Sn3Ge4 (C2/m)

The starting structure is that of Ge (Fd-3m), with 3/7 of the Ge replaced by Sn in one ordered arrangement.

The geometry is from r2SCAN (our DFT code, 500 eV cutoff) under symmetry constraints. Values from PBEsol (our DFT code) and the machine-learned potential PET-MAD-S 1.6 follow a separate relaxation.

Computing times, on virtual CPUs of a shared AMD EPYC server
Method | k-points | One run
r2SCAN (our DFT code) | 8×8×3 | 2.1 min on 2 CPUs
r2SCAN (GPAW) | 8×8×3 | not given
PBEsol (our DFT code) | 8×8×3 | 90 s on 2 CPUs
r2SCAN+SOC (our DFT code) | 8×8×3 | 2 min on 8 CPUs
HSE06 (our DFT code) | 8×8×3 | 78 s on 16 CPUs
PET-MAD-S 1.6 | n/a | under 1 s on 1 CPU
One run is the wall time to compute the 14-atom cell from scratch, at fixed geometry with those k-points, plus any analysis of its bands, orbitals and charges, which differs between methods.

The hardness isn't simulated, but is estimated as 0.151 times the shear modulus, by Teter's empirical rule. In tests on known covalent crystals, that was typically within 20% of the measured hardness, and at times 50% off. It leaves out the hardening of real samples by alloying, dopants and other defects.

Property | r2SCAN | PBEsol | PET-MAD-S 1.6
Formation energy (eV/atom) | 0.040 | 0.035 | 0.032
Volume per atom (Å³) | 27.91 | 27.75 | 28.16
Bulk modulus (GPa) | n/a | 54 | 50
Vickers hardness estimate (GPa) | n/a | 4.7 | 3.9

It has no band gap in r2SCAN.

At 0 K, PBEsol finds no imaginary vibration at the zone centre. In r2SCAN it is unstable against its elements.

data_Sn3Ge4
_symmetry_space_group_name_H-M 'C2/m'
_symmetry_Int_Tables_number 12
_cell_length_a 14.213
_cell_length_b 4.289
_cell_length_c 12.885
_cell_angle_alpha 90
_cell_angle_beta 95.86
_cell_angle_gamma 90
loop_
_atom_site_label
_atom_site_fract_x
_atom_site_fract_y
_atom_site_fract_z
Ge1 0.2628 0 0.4508
Ge2 0.0254 0 0.7028
Ge3 0.6896 0 0.1565
Ge4 0.4138 0 0.0098
Sn1 0.4399 0 0.4059
Sn2 0.1561 0 0.2679
Sn3 0.8699 0 0.1156